Monoclinic Ba4PtTeI2 from first principles

This crystal was built from Ba4PtSI2 (P2/m) by replacing S by Te.

Method
The geometry is from r2SCAN (VASP, 520 eV cutoff) under symmetry constraints. Single-point runs followed with the hybrid HSE06 (VASP). Values from PBEsol (VASP) and the machine-learned potential MACE-MPA-0 follow a separate relaxation.

Computing times, on virtual CPUs of a shared Intel Xeon server
Method | k-points | One run
r2SCAN (VASP) | 5×8×5 | not given
r2SCAN (GPAW) | 5×8×5 | 5.5 min on 8 CPUs
PBEsol (VASP) | 5×8×5 | not given
mBEEF (VASP) | 5×8×5 | not given
HSE06 (VASP) | 4×8×4 | not given
MACE-MPA-0 | n/a | under 1 s on 1 CPU
One run is the wall time to compute the 8-atom cell from scratch, at fixed geometry with those k-points, plus any analysis of its bands, orbitals and charges, which differs between methods. HSE06 (VASP) takes its exact exchange from every second k-point along each axis.

The formation energy's elemental references include the I2 molecule. HSE06 tends to make a metal's bands too wide and its moments too large, so a GGA is often nearer to measurement. The density of states is a broadened average over interpolated bands, and can be 20% or more from the value at the Fermi level itself.

Properties
Property | r2SCAN | HSE06 | PBEsol | MACE-MPA-0
Formation energy (eV/atom) | −1.637 | n/a | −1.423 | −1.415
Volume per atom (Å³) | 42.87 | n/a | 40.27 | 43.07
Bulk modulus (GPa) | n/a | n/a | n/a | 15
Density of states at E_F (states/eV per atom) | 0.64 | 0.44 | 0.78 | n/a

It has no band gap in r2SCAN, and the states at the Fermi level are mainly Ba d and Pt p. It has none in HSE06 either.

Stability
At 0 K, MACE-MPA-0 finds no imaginary vibration in a supercell of 64 atoms.

Structure
The crystal is monoclinic (P2/m). Its primitive cell in POSCAR format:
Ba4PtTeI2
1.0
8.5743 0 0.0011
0 4.7501 0
-2.5472 0 8.4206
Te I Ba Pt
1 2 4 1
Direct
0.5 0.5 0
0 0.5 0.5
0.5 0 0.5
0.2274 0 0.7967
0.7726 0 0.2033
0.2212 0.5 0.2115
0.7788 0.5 0.7885
0 0 0